Relaxed structures: WMo2

Films of WMo2 with (10-10) faces were cut to different thicknesses. Each has the bulk's composition, and bare surfaces. Indices refer to the conventional cell of the ordered crystal (P-3m1). On the cubic axes of the simpler crystal in which Mo and W aren't told apart, (10-10) is of the type {211}. The in-plane lattice was held at the bulk's, and all atoms relaxed.

WMo2 (P-3m1), relaxed in LDA:
{"group": "P-3m1", "cell": {"a": 4.412, "c": 2.7}, "sites": [["Mo", "2d", "1/3", "2/3", 0.6654], ["W", "1a", 0, 0, 0]]}

The (10-10) surface of WMo2 (P-3m1), 3.8 Å film, relaxed in LDA:
3
Lattice="4.4117 0 0 0 2.6997 0 0 0 15.5471" pbc="T T F"
Mo 0 1.72 6.68
W 2.206 0 7.774
Mo 0 0.98 8.867

The (10-10) surface of WMo2 (P-3m1), 7.6 Å film, relaxed in LDA:
6
Lattice="4.4117 0 0 0 2.6997 0 0 0 19.3677" pbc="T T F"
Mo 0 1.764 6.665
W 2.206 2.69 7.751
Mo 0 0.926 9.042
Mo 2.206 1.774 10.326
W 0 0.01 11.617
Mo 2.206 0.936 12.703

The (10-10) surface of WMo2 (P-3m1), 11.5 Å film, relaxed in LDA:
9
Lattice="4.4117 0 0 0 2.6997 0 0 0 23.1883" pbc="T T F"
Mo 0 1.751 6.668
W 2.206 2.685 7.761
Mo 0 0.935 9.033
Mo 2.206 1.822 10.304
W 0 0 11.594
Mo 2.206 0.878 12.884
Mo 0 1.764 14.155
W 2.206 0.014 15.427
Mo 0 0.948 16.521

The (10-10) surface of WMo2 (P-3m1), 15.3 Å film, relaxed in LDA:
12
Lattice="4.4117 0 0 0 2.6997 0 0 0 27.0089" pbc="T T F"
Mo 0 1.735 6.681
W 2.206 2.676 7.753
Mo 0 0.931 9.041
Mo 2.206 1.808 10.299
W 0 0.005 11.618
Mo 2.206 0.886 12.864
Mo 0 1.814 14.145
W 2.206 2.695 15.391
Mo 0 0.892 16.71
Mo 2.206 1.769 17.968
W 0 0.024 19.256
Mo 2.206 0.965 20.328
